Relaxed structures: WSiGe

Films of WSiGe with (010) faces were cut to different thicknesses. Each has the bulk's composition, and bare surfaces. Indices refer to the conventional cell of the ordered crystal (Cmmm). On the tetragonal axes of the simpler crystal in which Ge and Si aren't told apart, (010) is of the type {001}. The in-plane lattice was held at the bulk's, and all atoms relaxed.

WSiGe (Cmmm), relaxed in LDA:
{"group": "Cmmm", "cell": {"a": 4.579, "b": 7.95, "c": 4.574}, "sites": [["Ge", "4i", 0, 0.3339, 0], ["Si", "4j", 0, 0.1616, 0.5], ["W", "2a", 0, 0, 0], ["W", "2c", 0, 0.5, 0.5]]}

The (010) surface of WSiGe (Cmmm), 4.0 Å film, relaxed in LDA:
6
Lattice="4.5743 0 0 0 4.5795 0 0 0 15.6413" pbc="T T F"
Ge 0 0 6.484
Si 2.287 2.29 6.635
W 2.287 0 7.821
W 0 2.29 7.821
Si 2.287 2.29 9.006
Ge 0 0 9.157

The (010) surface of WSiGe (Cmmm), 8.0 Å film, relaxed in LDA:
12
Lattice="4.5743 0 0 0 4.5795 0 0 0 19.6164" pbc="T T F"
Ge 0 0 6.264
Si 2.287 2.29 6.773
W 0 2.29 7.809
W 2.287 0 7.909
Ge 0 0 9.075
Si 2.287 2.29 9.181
Si 2.287 0 10.435
Ge 0 2.29 10.541
W 2.287 2.29 11.707
W 0 0 11.807
Si 2.287 0 12.843
Ge 0 2.29 13.353

The (010) surface of WSiGe (Cmmm), 11.9 Å film, relaxed in LDA:
18
Lattice="4.5743 0 0 0 4.5795 0 0 0 23.5914" pbc="T T F"
Ge 0 0 6.231
Si 2.287 2.29 6.761
W 0 2.29 7.803
W 2.287 0 7.903
Ge 0 0 9.065
Si 2.287 2.29 9.164
Si 2.287 0 10.495
Ge 0 2.29 10.465
W 0 0 11.796
W 2.287 2.29 11.796
Si 2.287 0 13.097
Ge 0 2.29 13.127
Si 2.287 2.29 14.427
Ge 0 0 14.526
W 2.287 0 15.688
W 0 2.29 15.789
Si 2.287 2.29 16.83
Ge 0 0 17.36

The (010) surface of WSiGe (Cmmm), 15.9 Å film, relaxed in LDA:
24
Lattice="4.5743 0 0 0 4.5795 0 0 0 27.5665" pbc="T T F"
Ge 0 0 6.22
Si 2.287 2.29 6.773
W 0 2.29 7.802
W 2.287 0 7.908
Ge 0 0 9.057
Si 2.287 2.29 9.173
Si 2.287 0 10.493
Ge 0 2.29 10.461
W 0 0 11.786
W 2.287 2.29 11.793
Si 2.287 0 13.066
Ge 0 2.29 13.115
Ge 0 0 14.451
Si 2.287 2.29 14.501
W 2.287 0 15.773
W 0 2.29 15.78
Ge 0 0 17.106
Si 2.287 2.29 17.074
Si 2.287 0 18.393
Ge 0 2.29 18.51
W 2.287 2.29 19.658
W 0 0 19.765
Si 2.287 0 20.794
Ge 0 2.29 21.347
